Computed properties of In7P2As2Sb3 (I-4m2)

The starting structure is that of InAs (F-43m), with 3/7 of the As replaced by Sb and 2/7 of the As replaced by P in one ordered arrangement.

We optimised the atoms and lattice with plane-wave r2SCAN in our DFT code, keeping the symmetry. We then ran the hybrid HSE06 (our DFT code) on the result.

Computing times, on virtual CPUs of a shared AMD EPYC server
Method | k-points | One run
r2SCAN (our DFT code) | 6×6×6 | 2.9 min on 1 CPU
SCAN+rVV10 (VASP) | 6×6×6 | not given
SCAN (VASP) | 6×6×6 | not given
LC-ωPBE+SOC (our DFT code) | 3×3×3 | 5.4 min on 12 CPUs
HSE06 (our DFT code) | 4×4×4 | 99 s on 6 CPUs
One run is the wall time to compute the 14-atom cell from scratch, at fixed geometry with those k-points, plus any analysis of its bands, orbitals and charges, which differs between methods. Semilocal runs correct the energies, forces and stresses of HSE06 (our DFT code) for a coarse k-mesh, and a single run's time leaves them out.

Spin-orbit coupling is left out of the properties listed below, though the crystal holds Sb. The formation energy's elemental references include orthorhombic P. For the thermal conductivity, force constants were fitted to randomly displaced supercells, with k-meshes of their own, for the phonons' Boltzmann equation with three-phonon, four-phonon and isotope scattering. The crystal is perfect, ordered and at its 0 K volume, and conduction and scattering by electrons are left out. With r2SCAN or PBEsol, half of about 90 measured crystals came within a fifth and nine in ten within a factor of 2, not counting the softest and most anharmonic, for which no value is given. Where a gap was too narrow for Born charges, long-range dipole forces are left out, which in tests changed a value by up to about 10%. A random alloy can conduct several times less than an ordered one, and tens of times less if its masses differ widely. A learned potential lacks long-range dipole forces, and is typically 10 to 25% from DFT. The HSE06 k-mesh is coarse, which can put its gap about 0.1 eV off.

data_In7P2As2Sb3
_symmetry_space_group_name_H-M 'I-4m2'
_symmetry_Int_Tables_number 119
_cell_length_a 4.419
_cell_length_b 4.419
_cell_length_c 43.609
_cell_angle_alpha 90
_cell_angle_beta 90
_cell_angle_gamma 90
loop_
_atom_site_label
_atom_site_fract_x
_atom_site_fract_y
_atom_site_fract_z
P1 0 0 0.2183
As1 0 0 0.0736
In1 0.5 0 0.0392
In2 0 0.5 0.108
In3 0.5 0 0.1864
In4 0 0.5 0.25
Sb1 0 0 0.5
Sb2 0 0 0.3529

Property | Method and value
Band gap (eV) | r2SCAN gives 0.00, HSE06 gives 0.27
Formation energy (eV/atom) | r2SCAN gives −0.285
Volume per atom (Å³) | r2SCAN gives 30.41
Mean lattice thermal conductivity at 300 K (W/(m K)) | r2SCAN gives 10.0

It has no band gap in r2SCAN. LC-ωPBE typically makes a semiconductor's gap 4.5 eV too wide. The hybrid LC-ωPBE+SOC in our DFT code disagrees on the band gap, giving 4.29 eV. PBEsol in our DFT code disagrees on the formation energy, giving −0.112 eV/atom.

At 0 K, r2SCAN finds no imaginary vibration at the zone centre.